Relaxed structures: MoWSb3

Hydrostatic pressure was applied to MoWSb3. The atoms and the lattice relaxed at each pressure.

MoWSb3 (Cm), relaxed in SOGGA11 (VASP):
{"group": "Cm", "cell": {"a": 14.608, "b": 3.423, "c": 10.513, "beta": 125.31}, "sites": [["Mo", "2a", 0.1589, 0, 0.3858], ["Mo", "2a", 0.2434, 0.5, 0.8833], ["Sb", "2a", 0.0758, 0, 0.807], ["Sb", "2a", 0.1146, 0.5, 0.1417], ["Sb", "2a", 0.1244, 0.5, 0.5578], ["Sb", "2a", 0.3758, 0, 0.4426], ["Sb", "2a", 0.3847, 0, 0.8582], ["Sb", "2a", 0.425, 0.5, 0.1925], ["W", "2a", 0.2568, 0, 0.1178], ["W", "2a", 0.3405, 0.5, 0.6134]]}

MoWSb3 (Cm), at 1 GPa, relaxed in r2SCAN (VASP):
{"group": "Cm", "cell": {"a": 14.575, "b": 3.399, "c": 10.472, "beta": 125.43}, "sites": [["Mo", "2a", 0.2563, 0, 0.118], ["Mo", "2a", 0.3421, 0.5, 0.6177], ["Sb", "2a", 0.0768, 0, 0.8091], ["Sb", "2a", 0.1151, 0.5, 0.1414], ["Sb", "2a", 0.1266, 0.5, 0.5564], ["Sb", "2a", 0.3728, 0, 0.443], ["Sb", "2a", 0.3856, 0, 0.8599], ["Sb", "2a", 0.4229, 0.5, 0.1907], ["W", "2a", 0.1583, 0, 0.3832], ["W", "2a", 0.2436, 0.5, 0.8807]]}

MoWSb3 (Cm), at 1 GPa, relaxed in PBEsol (VASP):
{"group": "Cm", "cell": {"a": 14.544, "b": 3.334, "c": 10.433, "beta": 125.54}, "sites": [["Mo", "2a", 0.1584, 0, 0.3827], ["Mo", "2a", 0.2433, 0.5, 0.8834], ["Sb", "2a", 0.0742, 0, 0.807], ["Sb", "2a", 0.1148, 0.5, 0.1401], ["Sb", "2a", 0.127, 0.5, 0.5593], ["Sb", "2a", 0.3735, 0, 0.4411], ["Sb", "2a", 0.3844, 0, 0.8595], ["Sb", "2a", 0.4263, 0.5, 0.193], ["W", "2a", 0.2569, 0, 0.1177], ["W", "2a", 0.3411, 0.5, 0.6162]]}

MoWSb3 (Cm), at 1 GPa, relaxed in SOGGA11 (VASP):
{"group": "Cm", "cell": {"a": 14.564, "b": 3.413, "c": 10.479, "beta": 125.24}, "sites": [["Mo", "2a", 0.1587, 0, 0.3854], ["Mo", "2a", 0.2435, 0.5, 0.8832], ["Sb", "2a", 0.0756, 0, 0.8068], ["Sb", "2a", 0.1144, 0.5, 0.1416], ["Sb", "2a", 0.1241, 0.5, 0.5576], ["Sb", "2a", 0.3761, 0, 0.4427], ["Sb", "2a", 0.3849, 0, 0.8585], ["Sb", "2a", 0.4253, 0.5, 0.1925], ["W", "2a", 0.2568, 0, 0.1178], ["W", "2a", 0.3406, 0.5, 0.6138]]}

MoWSb3 (Cm), at 2 GPa, relaxed in r2SCAN (VASP):
{"group": "Cm", "cell": {"a": 14.526, "b": 3.39, "c": 10.439, "beta": 125.34}, "sites": [["Mo", "2a", 0.1578, 0, 0.382], ["Mo", "2a", 0.2438, 0.5, 0.8819], ["Sb", "2a", 0.0768, 0, 0.8091], ["Sb", "2a", 0.1142, 0.5, 0.14], ["Sb", "2a", 0.1266, 0.5, 0.5569], ["Sb", "2a", 0.3739, 0, 0.4437], ["Sb", "2a", 0.3852, 0, 0.859], ["Sb", "2a", 0.4235, 0.5, 0.1911], ["W", "2a", 0.2564, 0, 0.1193], ["W", "2a", 0.3418, 0.5, 0.6172]]}

MoWSb3 (Cm), at 2 GPa, relaxed in PBEsol (VASP):
{"group": "Cm", "cell": {"a": 14.499, "b": 3.325, "c": 10.4, "beta": 125.45}, "sites": [["Mo", "2a", 0.2566, 0, 0.1168], ["Mo", "2a", 0.3417, 0.5, 0.6176], ["Sb", "2a", 0.0735, 0, 0.807], ["Sb", "2a", 0.1153, 0.5, 0.1402], ["Sb", "2a", 0.1261, 0.5, 0.5587], ["Sb", "2a", 0.3735, 0, 0.4409], ["Sb", "2a", 0.3854, 0, 0.8601], ["Sb", "2a", 0.426, 0.5, 0.1931], ["W", "2a", 0.1588, 0, 0.3834], ["W", "2a", 0.2432, 0.5, 0.8822]]}

MoWSb3 (Cm), at 2 GPa, relaxed in SOGGA11 (VASP):
{"group": "Cm", "cell": {"a": 14.524, "b": 3.402, "c": 10.449, "beta": 125.17}, "sites": [["Mo", "2a", 0.2564, 0, 0.117], ["Mo", "2a", 0.3414, 0.5, 0.615], ["Sb", "2a", 0.0745, 0, 0.8074], ["Sb", "2a", 0.1149, 0.5, 0.1412], ["Sb", "2a", 0.1236, 0.5, 0.5573], ["Sb", "2a", 0.3762, 0, 0.4425], ["Sb", "2a", 0.3858, 0, 0.8585], ["Sb", "2a", 0.4246, 0.5, 0.1933], ["W", "2a", 0.1593, 0, 0.3858], ["W", "2a", 0.2433, 0.5, 0.8821]]}

MoWSb3 (Cm), at 4 GPa, relaxed in r2SCAN (VASP):
{"group": "Cm", "cell": {"a": 14.442, "b": 3.371, "c": 10.379, "beta": 125.2}, "sites": [["Mo", "2a", 0.1576, 0, 0.3815], ["Mo", "2a", 0.2438, 0.5, 0.8816], ["Sb", "2a", 0.0763, 0, 0.8088], ["Sb", "2a", 0.1138, 0.5, 0.1397], ["Sb", "2a", 0.1256, 0.5, 0.5566], ["Sb", "2a", 0.3748, 0, 0.4438], ["Sb", "2a", 0.3857, 0, 0.8596], ["Sb", "2a", 0.4241, 0.5, 0.1913], ["W", "2a", 0.2563, 0, 0.1194], ["W", "2a", 0.342, 0.5, 0.6177]]}

MoWSb3 (Cm), at 4 GPa, relaxed in PBEsol (VASP):
{"group": "Cm", "cell": {"a": 14.418, "b": 3.308, "c": 10.341, "beta": 125.31}, "sites": [["Mo", "2a", 0.1582, 0, 0.3819], ["Mo", "2a", 0.2435, 0.5, 0.8828], ["Sb", "2a", 0.0737, 0, 0.8067], ["Sb", "2a", 0.1141, 0.5, 0.1395], ["Sb", "2a", 0.1256, 0.5, 0.5588], ["Sb", "2a", 0.3748, 0, 0.4415], ["Sb", "2a", 0.3852, 0, 0.8605], ["Sb", "2a", 0.4269, 0.5, 0.1931], ["W", "2a", 0.2568, 0, 0.118], ["W", "2a", 0.3413, 0.5, 0.6171]]}

MoWSb3 (Cm), at 4 GPa, relaxed in SOGGA11 (VASP):
{"group": "Cm", "cell": {"a": 14.452, "b": 3.381, "c": 10.393, "beta": 125.06}, "sites": [["Mo", "2a", 0.1584, 0, 0.3844], ["Mo", "2a", 0.2436, 0.5, 0.8828], ["Sb", "2a", 0.0749, 0, 0.8065], ["Sb", "2a", 0.1139, 0.5, 0.1412], ["Sb", "2a", 0.1233, 0.5, 0.5574], ["Sb", "2a", 0.3768, 0, 0.4427], ["Sb", "2a", 0.3855, 0, 0.8594], ["Sb", "2a", 0.426, 0.5, 0.1928], ["W", "2a", 0.2567, 0, 0.1179], ["W", "2a", 0.3409, 0.5, 0.6149]]}
